Relaxed structures: Co2FeSi

In Co2FeSi, every Fe atom was replaced by Li or Mg. Each began in the structure of Co2FeSi, and the atoms and the lattice relaxed within its symmetry.

Co2FeSi (Fm-3m), spin-polarized, relaxed in r2SCAN (our DFT code):
{"group": "Fm-3m", "cell": {"a": 5.6}, "sites": [["Co", "8c", 0.25, 0.25, 0.25], ["Fe", "4a", 0, 0, 0], ["Si", "4b", 0, 0, 0.5]]}

Co2FeSi (Fm-3m), spin-polarized, relaxed in LDA (our DFT code):
{"group": "Fm-3m", "cell": {"a": 5.482}, "sites": [["Co", "8c", 0.25, 0.25, 0.25], ["Fe", "4a", 0, 0, 0], ["Si", "4b", 0, 0, 0.5]]}

Co2FeSi (Fm-3m), spin-polarized, relaxed in HSE06 (our DFT code):
{"group": "Fm-3m", "cell": {"a": 5.615}, "sites": [["Co", "8c", 0.25, 0.25, 0.25], ["Fe", "4a", 0, 0, 0], ["Si", "4b", 0, 0, 0.5]]}

Co2FeSi (Fm-3m), spin-polarized, relaxed in HSEsol (our DFT code):
{"group": "Fm-3m", "cell": {"a": 5.564}, "sites": [["Co", "8c", 0.25, 0.25, 0.25], ["Fe", "4a", 0, 0, 0], ["Si", "4b", 0, 0, 0.5]]}

Co2FeSi (Fm-3m), spin-polarized, relaxed in vdW-DF (SIESTA):
{"group": "Fm-3m", "cell": {"a": 5.713}, "sites": [["Co", "8c", 0.25, 0.25, 0.25], ["Fe", "4a", 0, 0, 0], ["Si", "4b", 0, 0, 0.5]]}

Co2LiSi (Fm-3m), relaxed in LDA (our DFT code):
{"group": "Fm-3m", "cell": {"a": 5.344}, "sites": [["Co", "8c", 0.25, 0.25, 0.25], ["Li", "4a", 0, 0, 0], ["Si", "4b", 0, 0, 0.5]]}

Co2LiSi (Fm-3m), relaxed in BEEF-vdW (VASP):
{"group": "Fm-3m", "cell": {"a": 5.475}, "sites": [["Co", "8c", 0.25, 0.25, 0.25], ["Li", "4a", 0, 0, 0], ["Si", "4b", 0, 0, 0.5]]}

Co2LiSi (Fm-3m), relaxed in HSEsol (our DFT code):
{"group": "Fm-3m", "cell": {"a": 5.338}, "sites": [["Co", "8c", 0.25, 0.25, 0.25], ["Li", "4a", 0, 0, 0], ["Si", "4b", 0, 0, 0.5]]}

Co2LiSi (Fm-3m), relaxed in vdW-DF (SIESTA):
{"group": "Fm-3m", "cell": {"a": 5.55}, "sites": [["Co", "8c", 0.25, 0.25, 0.25], ["Li", "4a", 0, 0, 0], ["Si", "4b", 0, 0, 0.5]]}

Co2MgSi (Fm-3m), relaxed in LDA (our DFT code):
{"group": "Fm-3m", "cell": {"a": 5.577}, "sites": [["Co", "8c", 0.25, 0.25, 0.25], ["Mg", "4a", 0, 0, 0], ["Si", "4b", 0, 0, 0.5]]}

Co2MgSi (Fm-3m), relaxed in BEEF-vdW (VASP):
{"group": "Fm-3m", "cell": {"a": 5.712}, "sites": [["Co", "8c", 0.25, 0.25, 0.25], ["Mg", "4a", 0, 0, 0], ["Si", "4b", 0, 0, 0.5]]}

Co2MgSi (Fm-3m), relaxed in HSE06 (our DFT code):
{"group": "Fm-3m", "cell": {"a": 5.615}, "sites": [["Co", "8c", 0.25, 0.25, 0.25], ["Mg", "4a", 0, 0, 0], ["Si", "4b", 0, 0, 0.5]]}

Co2MgSi (Fm-3m), relaxed in HSEsol (our DFT code):
{"group": "Fm-3m", "cell": {"a": 5.57}, "sites": [["Co", "8c", 0.25, 0.25, 0.25], ["Mg", "4a", 0, 0, 0], ["Si", "4b", 0, 0, 0.5]]}

Co2MgSi (Fm-3m), relaxed in vdW-DF (SIESTA):
{"group": "Fm-3m", "cell": {"a": 5.788}, "sites": [["Co", "8c", 0.25, 0.25, 0.25], ["Mg", "4a", 0, 0, 0], ["Si", "4b", 0, 0, 0.5]]}

Co2LiSi (Fm-3m), held on the lattice of Co2FeSi, spin-polarized, relaxed in r2SCAN (our DFT code):
{"group": "Fm-3m", "cell": {"a": 5.6}, "sites": [["Co", "8c", 0.25, 0.25, 0.25], ["Li", "4a", 0, 0, 0], ["Si", "4b", 0, 0, 0.5]]}

Co2LiSi (Fm-3m), held on the lattice of Co2FeSi, spin-polarized, relaxed in PBEsol (VASP):
{"group": "Fm-3m", "cell": {"a": 5.548}, "sites": [["Co", "8c", 0.25, 0.25, 0.25], ["Li", "4a", 0, 0, 0], ["Si", "4b", 0, 0, 0.5]]}

Co2LiSi (Fm-3m), held on the lattice of Co2FeSi, spin-polarized, relaxed in LDA (our DFT code):
{"group": "Fm-3m", "cell": {"a": 5.482}, "sites": [["Co", "8c", 0.25, 0.25, 0.25], ["Li", "4a", 0, 0, 0], ["Si", "4b", 0, 0, 0.5]]}

Co2LiSi (Fm-3m), held on the lattice of Co2FeSi, spin-polarized, relaxed in BEEF-vdW (VASP):
{"group": "Fm-3m", "cell": {"a": 5.634}, "sites": [["Co", "8c", 0.25, 0.25, 0.25], ["Li", "4a", 0, 0, 0], ["Si", "4b", 0, 0, 0.5]]}

Co2LiSi (Fm-3m), held on the lattice of Co2FeSi, spin-polarized, relaxed in vdW-DF (SIESTA):
{"group": "Fm-3m", "cell": {"a": 5.713}, "sites": [["Co", "8c", 0.25, 0.25, 0.25], ["Li", "4a", 0, 0, 0], ["Si", "4b", 0, 0, 0.5]]}
